NbTaC2 (R3m)

NbTaC2 was derived from TiSiC2 (R3m; itself made from SiC by substitution) by replacing Si by Ta, then replacing Ti by Nb.

The geometry is from PBE (GPAW, 550 eV cutoff) under symmetry constraints. Values from the machine-learned potential PET-OMAD-S follow a separate relaxation.

Computing times, on virtual CPUs of a shared server
Method | k-points | One run
PBE (GPAW) | 13×13×13 | 6 min on 4 CPUs
PET-OMAD-S | n/a | under 1 s on 1 CPU
One run is the wall time to compute the 4-atom cell from scratch, at fixed geometry with those k-points, plus any analysis of its bands, orbitals and charges, which differs between methods.

The density of states is a broadened average over interpolated bands, and can be 20% or more from the value at the Fermi level itself. The formation energy's elemental references include diamond-cubic C. The Fermi velocity is from interpolated bands, which at times puts it 10 to 20% too low.

The crystal is trigonal (R3m). Its primitive cell in JSON:
{"lattice_angstrom": [[-1.7083, 2.9589, 0.0], [-1.7083, -2.9589, 0.0], [1.7083, -0.9863, 5.5828]], "species": ["C", "C", "Ta", "Nb"], "fractional": [[0.0, 0.0, 0.0], [0.0, 0.5, 0.5], [0.2494, 0.6247, 0.8741], [0.2506, 0.1253, 0.3759]]}

At 0 K, PET-OMAD-S finds no imaginary vibration in a supercell of 16 atoms.

Property | PBE | PET-OMAD-S
Formation energy (eV/atom) | −0.089 | −0.014
Volume per atom (Å³) | 14.11 | 13.81
Bulk modulus (GPa) | n/a | 220
Density of states at E_F (states/eV per atom) | 0.44 | n/a
Mean Fermi velocity (10⁵ m/s) | 5.2 | n/a

It has no band gap in PBE, and the states at the Fermi level are mainly Nb d and Ta d.

A sample of this composition has been made, with a cell that fits Fm-3m (Demirskyi et al., 2022).